Computed properties of Sn5Bi3 (R3m)

This crystal was built from Sb (R-3m) by replacing 37.5% of the Sb by Bi in an ordered pattern, then replacing Sb by Sn.

We optimised the atoms and lattice with plane-wave PBEsol in VASP, keeping the symmetry. For comparison we relaxed it with the machine-learned potential MACE-MPA-0.

Computing times, on virtual CPUs of a shared server
Method | k-points | One run
PBEsol (VASP) | 6×6×6 | 3 min on 1 CPU
r2SCAN+SOC (VASP) | 6×6×6 | 9.9 min on 4 CPUs
MACE-MPA-0 | n/a | under 1 s on 1 CPU
One run is the wall time to compute the 8-atom cell from scratch, at fixed geometry with those k-points, plus any analysis of its bands, orbitals and charges, which differs between methods.

An atom moved by 0.8 Å as the cell relaxed, so its bonds may not be those that it was built with. The density of states is a broadened average over interpolated bands, and can be 20% or more from the value at the Fermi level itself. PBEsol: This metal's phonons change too much with the k-mesh or smearing to give.

Method | Formation energy (eV/atom) | Volume per atom (Å³) | Density of states at E_F (states/eV per atom)
PBEsol | 0.023 | 29.59 | 0.50
MACE-MPA-0 | 0.048 | 31.10 | n/a

It has no band gap in PBEsol, and the states at the Fermi level are mainly Sn p and Bi p.

At 0 K, PBEsol finds a vibration that is very soft or unstable. In PBEsol it is unstable against its elements.

The crystal is trigonal (R3m). Its primitive cell in POSCAR format:
Sn5Bi3
1.0
-4.3695 2.5227 3.5794
4.3695 2.5227 3.5794
0 5.0454 -3.5794
Bi Sn
3 5
Direct
0.242 0.242 0.6892
0.242 0.8108 0.258
0.8108 0.242 0.258
0.7054 0.7054 0.7946
0.7416 0.7416 0.2975
0.7416 0.2025 0.7584
0.2025 0.7416 0.7584
0.3139 0.3139 0.1861